Relaxed structures: Ca4NBiSe

One point defect at a time was put into Ca4NBiSe: Ca vacancy (site 3 of 3); Bi-on-Se antisite; H interstitial. The perfect cell has 28 atoms. Its lattice was held, and the atoms relaxed.

Ca4NBiSe (Cmcm), relaxed in r2SCAN:
{"group": "Cmcm", "cell": {"a": 6.698, "b": 15.679, "c": 6.723}, "sites": [["Bi", "4c", 0, 0.3954, 0.75], ["Ca", "4c", 0, 0.0902, 0.25], ["Ca", "4c", 0, 0.4049, 0.25], ["Ca", "8d", 0.25, 0.25, 0], ["N", "4c", 0, 0.247, 0.25], ["Se", "4c", 0, 0.1126, 0.75]]}

Ca4NBiSe (Cmcm), relaxed in PBEsol:
{"group": "Cmcm", "cell": {"a": 6.64, "b": 15.529, "c": 6.665}, "sites": [["Bi", "4c", 0, 0.3957, 0.25], ["Ca", "4c", 0, 0.0897, 0.75], ["Ca", "4c", 0, 0.4047, 0.75], ["Ca", "8d", 0.25, 0.25, 0], ["N", "4c", 0, 0.2468, 0.75], ["Se", "4c", 0, 0.1131, 0.25]]}

A neutral Ca vacancy (site 3 of 3) in Ca4NBiSe (Cmcm), 28-atom cell, relaxed in r2SCAN:
27
Lattice="-3.3491 -7.8396 0 -6.6981 0 -6.7229 6.6981 0 -6.7229" pbc="T T T"
Ca -1.717 -3.926 -13.362
Se -3.452 -6.155 -11.846
Ca -0.116 -1.525 -11.587
Ca -4.917 -3.908 -10.122
Ca 1.568 -3.931 -10.046
Ca -3.233 -6.315 -8.581
Ca -3.041 -1.612 -8.558
Bi -6.686 -6.238 -8.38
Bi 0.023 -6.22 -8.358
N 3.335 -3.959 -8.399
Ca 3.371 -1.512 -8.413
N -3.402 -3.952 -8.333
Se 0.103 -1.684 -8.323
Ca -1.632 -3.914 -6.806
Ca -5.024 -3.92 -6.723
Ca 1.675 -3.92 -6.723
N -6.645 -3.888 -5.112
Bi -3.361 -1.601 -5.066
Bi 3.326 -1.62 -5.088
Ca -0.022 -6.327 -5.032
Se -3.259 -6.039 -4.961
N 0.014 -3.88 -5.047
Ca -0.006 -1.351 -5.03
Ca -7.007 -6.228 -4.887
Ca -1.675 -3.92 -3.361
Se -0.09 -1.8 -1.762
Ca -3.343 -6.489 -1.693

A neutral Ca vacancy (site 3 of 3) in Ca4NBiSe (Cmcm), 28-atom cell, relaxed in PBEsol:
27
Lattice="-3.3198 -7.7647 0 -6.6396 0 -6.6646 6.6396 0 -6.6646" pbc="T T T"
Ca -1.703 -3.888 -13.247
Se -3.428 -6.092 -11.753
Ca -0.113 -1.497 -11.501
Ca -4.87 -3.878 -10.036
Ca 1.55 -3.887 -9.958
Ca -3.207 -6.268 -8.493
Ca -3.015 -1.603 -8.487
Bi -6.629 -6.185 -8.303
Bi 0.025 -6.164 -8.283
N -3.367 -3.921 -8.264
Ca 3.34 -1.501 -8.34
Se 0.108 -1.673 -8.241
Ca -4.98 -3.882 -6.665
Ca -1.617 -3.876 -6.746
Ca 1.66 -3.882 -6.665
N -6.593 -3.844 -5.065
Ca -0.02 -6.263 -4.989
N 0.014 -3.841 -5
Bi -3.33 -1.58 -5.027
Bi 3.294 -1.6 -5.047
Ca -0.004 -1.334 -4.988
Se -3.236 -5.972 -4.925
Ca -6.944 -6.162 -4.843
Ca -1.66 -3.882 -3.332
Ca -3.315 -6.431 -1.677
N -3.333 -3.924 -1.664
Se -0.084 -1.792 -1.739

A neutral Bi-on-Se antisite in Ca4NBiSe (Cmcm), 28-atom cell, relaxed in r2SCAN:
28
Lattice="-3.3491 -7.8396 0 -6.6981 0 -6.7229 6.6981 0 -6.7229" pbc="T T T"
Se -3.349 -6.061 -11.786
Ca -0.001 -1.392 -11.738
Ca -1.681 -3.938 -10.096
Ca -3.358 -6.374 -8.404
Bi -6.711 -6.182 -8.404
Bi 0.013 -6.204 -8.404
N -3.368 -3.956 -8.404
Bi 0.005 -1.668 -8.404
Ca -3.342 -1.479 -8.404
Ca 3.35 -1.494 -8.404
Ca 1.688 -3.95 -6.713
Ca -8.371 -3.925 -6.725
Ca -5.037 -3.905 -6.726
Ca -1.681 -3.938 -6.711
N -6.699 -3.913 -5.058
Ca -0.001 -1.392 -5.07
Ca -6.695 -6.36 -5.048
Ca 0.003 -6.36 -5.036
Se -3.349 -6.061 -5.021
N -0.001 -3.913 -5.026
Bi -3.35 -1.653 -5.04
Bi 3.349 -1.653 -5.044
Ca -5.01 -3.95 -3.371
Ca -1.673 -3.925 -3.359
Ca 1.661 -3.905 -3.358
Ca -3.344 -6.445 -1.681
N -3.331 -3.988 -1.681
Se -0.003 -1.77 -1.681

A neutral Bi-on-Se antisite in Ca4NBiSe (Cmcm), 28-atom cell, relaxed in PBEsol:
28
Lattice="-3.3198 -7.7647 0 -6.6396 0 -6.6646 6.6396 0 -6.6646" pbc="T T T"
Se -3.32 -5.997 -11.681
Ca -0.001 -1.373 -11.642
Ca -1.668 -3.901 -10.01
Ca -3.327 -6.315 -8.331
Bi -6.65 -6.126 -8.331
Bi 0.011 -6.148 -8.331
N -3.338 -3.917 -8.331
Bi 0.006 -1.654 -8.331
Ca -3.319 -1.469 -8.331
Ca 3.328 -1.486 -8.331
Ca -8.298 -3.889 -6.666
Ca -4.992 -3.868 -6.667
Ca -1.668 -3.901 -6.651
Ca 1.675 -3.914 -6.654
Ca -6.637 -6.296 -5.003
Ca 0.003 -6.296 -4.994
Se -3.32 -5.997 -4.981
N -6.64 -3.871 -5.013
N -0.001 -3.871 -4.984
Bi -3.32 -1.634 -4.996
Bi 3.319 -1.634 -5.001
Ca -0.001 -1.373 -5.02
Ca -4.965 -3.914 -3.343
Ca -1.658 -3.889 -3.331
Ca 1.647 -3.868 -3.33
Ca -3.316 -6.39 -1.666
N -3.303 -3.954 -1.666
Se -0.004 -1.76 -1.666

A neutral H interstitial in Ca4NBiSe (Cmcm), 28-atom cell, relaxed in r2SCAN:
29
Lattice="-3.3491 -7.8396 0 -6.6981 0 -6.7229 6.6981 0 -6.7229" pbc="T T T"
Ca 0.018 -1.433 -11.979
N 0.015 -3.877 -11.758
Se -3.333 -6.093 -11.663
Ca 1.684 -3.896 -10.05
Ca -1.617 -3.82 -10.087
Ca -3.333 -7.032 -8.759
Bi -6.582 -6.172 -8.389
Bi -0.108 -6.207 -8.381
N -3.345 -3.633 -8.374
H -3.255 -4.662 -8.315
Se 0.08 -1.93 -8.298
Ca 3.41 -1.514 -8.343
Ca -3.503 -1.381 -8.342
Ca -8.376 -4.011 -6.697
Ca 1.695 -3.983 -6.695
Ca -1.64 -3.898 -6.653
Ca -5.003 -3.993 -6.639
Ca -6.682 -6.377 -4.964
Ca -0.039 -6.376 -5.009
Se -3.337 -6.066 -4.966
N 0.009 -3.882 -5.012
Bi -3.348 -1.641 -5
Bi 3.369 -1.649 -5.034
Ca 0.02 -1.398 -5.044
Ca 1.66 -3.894 -3.38
Ca -1.665 -3.916 -3.332
Ca -3.366 -6.44 -1.788
N -3.332 -4.025 -1.653
Se -0.007 -1.756 -1.656

A neutral H interstitial in Ca4NBiSe (Cmcm), 28-atom cell, relaxed in PBEsol:
29
Lattice="-3.3198 -7.7647 0 -6.6396 0 -6.6646 6.6396 0 -6.6646" pbc="T T T"
Ca 0.021 -1.413 -11.877
N 0.014 -3.834 -11.658
Se -3.305 -6.029 -11.563
Ca 1.668 -3.865 -9.965
Ca -1.604 -3.778 -9.999
Ca -3.321 -6.976 -8.689
Bi -0.119 -6.15 -8.307
Bi -6.533 -6.114 -8.316
N -3.313 -3.595 -8.3
Ca 3.368 -1.503 -8.271
Ca -3.479 -1.369 -8.27
H -3.169 -4.63 -8.248
Se 0.088 -1.924 -8.222
Ca -8.302 -3.966 -6.641
Ca -4.956 -3.958 -6.585
Ca 1.681 -3.95 -6.634
Ca -1.627 -3.852 -6.593
Ca -0.045 -6.31 -4.965
N 0.01 -3.838 -4.966
Bi -3.321 -1.62 -4.954
Bi 3.34 -1.628 -4.991
Ca 0.023 -1.377 -4.998
Ca -6.633 -6.311 -4.922
Se -3.308 -6.003 -4.926
Ca -1.652 -3.875 -3.303
Ca 1.648 -3.858 -3.347
Ca -3.337 -6.387 -1.769
N -3.306 -3.991 -1.638
Se -0.008 -1.752 -1.641
